Relaxed structures: Ti2SnPtS8

One point defect at a time was put into Ti2SnPtS8: Sn-on-S antisite (site 5 of 8); Ti vacancy (site 1 of 2). The perfect cell has 36 atoms. Its lattice was held, and the atoms relaxed.

A neutral Sn-on-S antisite (site 5 of 8) in Ti2SnPtS8 (P3m1), 36-atom cell, spin-polarized, relaxed in r2SCAN+rVV10 (VASP):
36
Lattice="0 6.0934 0 -5.277 3.0467 0 0 0 22.7393" pbc="T T T"
Ti -5.275 3.047 0.113
Ti -1.757 3.047 0.113
Ti -3.516 6.093 0.113
S -3.515 2.032 1.474
S -5.274 5.078 1.473
S -1.756 5.078 1.473
S -3.526 4.061 4.216
S -0.003 4.059 4.212
S -1.762 7.101 4.216
Pt -1.763 3.043 5.451
Pt -3.524 6.089 5.459
Pt -0.005 6.089 5.459
S -3.515 2.032 6.702
S -0.01 2.026 6.7
S -1.767 5.07 6.7
S -5.187 7.16 9.39
S -3.611 4.176 9.598
S -1.706 6.969 9.598
Sn -1.666 3.099 10.649
Sn -3.534 6.207 11.244
Sn -5.185 9.067 11.244
S -0.529 2.009 12.718
S -2.042 4.629 12.718
Sn -3.053 2.298 13.693
S -1.757 1.023 15.922
S -3.509 4.058 15.922
S -5.255 7.121 15.905
Ti -5.244 3.037 17.324
Ti -1.715 3.071 17.332
Ti -3.509 6.125 17.324
S -3.502 2.039 18.673
S -5.261 5.08 18.662
S -1.748 5.089 18.662
S -1.755 1.016 21.489
S -3.514 4.063 21.489
S -5.273 7.11 21.489

A neutral Sn-on-S antisite (site 5 of 8) in Ti2SnPtS8 (P3m1), 36-atom cell, spin-polarized, relaxed in rev-vdW-DF2 (VASP):
36
Lattice="0 6.0963 0 -5.2795 3.0481 0 0 0 22.3766" pbc="T T T"
Ti -5.277 3.048 0.134
Ti -1.757 3.048 0.136
Ti -3.517 6.097 0.134
S -3.516 2.033 1.504
S -5.275 5.081 1.504
S -1.756 5.082 1.504
S -3.529 4.063 4.094
S -0.004 4.06 4.089
S -1.764 7.103 4.094
Pt -1.764 3.044 5.339
Pt -3.527 6.092 5.348
Pt -0.006 6.09 5.348
S -3.517 2.032 6.602
S -0.011 2.026 6.601
S -1.77 5.071 6.601
S -5.187 7.164 9.14
S -3.622 4.184 9.353
S -1.706 6.962 9.353
Sn -1.674 3.096 10.425
Sn -3.542 6.207 11.029
Sn -5.194 9.068 11.029
S -0.519 2.016 12.532
S -2.031 4.637 12.532
Sn -3.064 2.294 13.509
S -1.757 1.019 15.678
S -3.515 4.063 15.678
S -5.254 7.126 15.654
Ti -5.239 3.035 17.092
Ti -1.707 3.077 17.088
Ti -3.51 6.136 17.092
S -3.503 2.04 18.442
S -5.265 5.082 18.428
S -1.75 5.09 18.428
S -1.754 1.018 21.142
S -3.514 4.066 21.142
S -5.275 7.114 21.142

A neutral Ti vacancy (site 1 of 2) in Ti2SnPtS8 (P3m1), 36-atom cell, spin-polarized, relaxed in r2SCAN+rVV10 (VASP):
{"group": "P31m", "cell": {"a": 6.093, "c": 22.739}, "sites": [["Pt", "1a", 0, 0, 0.767], ["Pt", "2b", "1/3", "2/3", 0.7658], ["S", "3c", 0, 0.3271, 0.048], ["S", "3c", 0, 0.333, 0.2976], ["S", "3c", 0, 0.3335, 0.5707], ["S", "3c", 0, 0.3361, 0.8209], ["S", "3c", 0, 0.6661, 0.1774], ["S", "3c", 0, 0.6667, 0.4372], ["S", "3c", 0, 0.6672, 0.9352], ["S", "3c", 0, 0.6686, 0.7109], ["Sn", "1a", 0, 0, 0.5039], ["Sn", "2b", "1/3", "2/3", 0.5039], ["Ti", "1a", 0, 0, 0.2373], ["Ti", "2b", "1/3", "2/3", 0.2375], ["Ti", "2b", "1/3", "2/3", 0.9937]]}

A neutral Ti vacancy (site 1 of 2) in Ti2SnPtS8 (P3m1), 36-atom cell, spin-polarized, relaxed in rev-vdW-DF2 (VASP) (doubtful):
{"group": "P31m", "cell": {"a": 6.096, "c": 22.377}, "sites": [["Pt", "1a", 0, 0, 0.7681], ["Pt", "2b", "1/3", "2/3", 0.767], ["S", "3c", 0, 0.3316, 0.7108], ["S", "3c", 0, 0.3331, 0.4359], ["S", "3c", 0, 0.3334, 0.9338], ["S", "3c", 0, 0.3339, 0.1748], ["S", "3c", 0, 0.6637, 0.824], ["S", "3c", 0, 0.6664, 0.574], ["S", "3c", 0, 0.667, 0.2977], ["S", "3c", 0, 0.6729, 0.0468], ["Sn", "1a", 0, 0, 0.5049], ["Sn", "2b", "1/3", "2/3", 0.5048], ["Ti", "1a", 0, 0, 0.2362], ["Ti", "2b", "1/3", "2/3", 0.2363], ["Ti", "2b", "1/3", "2/3", 0.9925]]}
